Relaxed structures: MgYTl

The outermost plane of Tl on both faces of a (10-10) film of MgYTl was replaced by Al, In or Au. The film has 18 atoms in its cell. They relaxed, at the in-plane lattice that an earlier step gave it.

A (10-10) film of MgYTl, about 13 Å thick, relaxed in PBEsol (VASP):
18
Lattice="7.4591 0 0 0 4.6002 0 0 0 25.0267" pbc="T T F"
Y 5.402 0 6.702
Tl 7.383 2.3 6.944
Mg 2.78 2.3 7.582
Y 0.569 0 9.229
Tl 3.72 0 9.294
Mg 5.547 2.3 9.255
Mg 2.828 2.3 10.846
Tl 0.009 2.3 11.429
Y 5.329 0 12.051
Y 1.599 0 12.976
Tl 3.739 2.3 13.598
Mg 6.558 2.3 14.181
Tl 7.449 0 15.733
Y 4.299 0 15.797
Mg 1.817 2.3 15.771
Mg 6.509 2.3 17.444
Tl 3.654 2.3 18.083
Y 1.672 0 18.325

A (10-10) film of MgYTl, about 13 Å thick, with Al for the outermost Tl, relaxed in PBEsol (VASP):
18
Lattice="7.4591 0 0 0 4.6002 0 0 0 24.6251" pbc="T T F"
Y 5.486 0 6.564
Al 7.371 2.3 6.937
Mg 2.743 2.3 7.427
Y 0.557 0 8.997
Tl 3.714 0 9.096
Mg 5.552 2.3 9.055
Mg 2.815 2.3 10.639
Tl 0 2.3 11.237
Y 5.327 0 11.839
Y 1.598 0 12.786
Tl 3.73 2.3 13.388
Mg 6.544 2.3 13.986
Tl 7.444 0 15.529
Y 4.286 0 15.629
Mg 1.822 2.3 15.57
Mg 6.473 2.3 17.198
Al 3.641 2.3 17.689
Y 1.757 0 18.061

A (10-10) film of MgYTl, about 13 Å thick, with In for the outermost Tl, relaxed in PBEsol (VASP):
18
Lattice="7.4591 0 0 0 4.6002 0 0 0 24.6251" pbc="T T F"
Y 5.386 0 6.504
In 7.388 2.3 6.77
Mg 2.785 2.3 7.4
Y 0.564 0 9.017
Mg 5.55 2.3 9.048
Tl 3.719 0 9.108
Mg 2.829 2.3 10.648
Tl 0.01 2.3 11.225
Y 5.334 0 11.853
Y 1.605 0 12.772
Tl 3.739 2.3 13.4
Mg 6.559 2.3 13.977
Tl 7.449 0 15.517
Y 4.294 0 15.608
Mg 1.821 2.3 15.577
Mg 6.515 2.3 17.225
In 3.658 2.3 17.855
Y 1.656 0 18.121

A (10-10) film of MgYTl, about 13 Å thick, with Au for the outermost Tl, relaxed in PBEsol (VASP):
18
Lattice="7.4591 0 0 0 4.6002 0 0 0 24.6251" pbc="T T F"
Y 5.722 0 6.64
Mg 2.656 2.3 7.321
Au 7.397 2.3 7.328
Tl 3.707 0 8.996
Y 0.587 0 9.103
Mg 5.468 2.3 9.136
Mg 2.783 2.3 10.612
Tl 7.433 2.3 11.271
Y 5.271 0 11.788
Y 1.542 0 12.837
Tl 3.704 2.3 13.354
Mg 6.513 2.3 14.013
Y 4.317 0 15.522
Mg 1.739 2.3 15.489
Tl 7.436 0 15.629
Au 3.667 2.3 17.297
Mg 6.386 2.3 17.304
Y 1.992 0 17.986
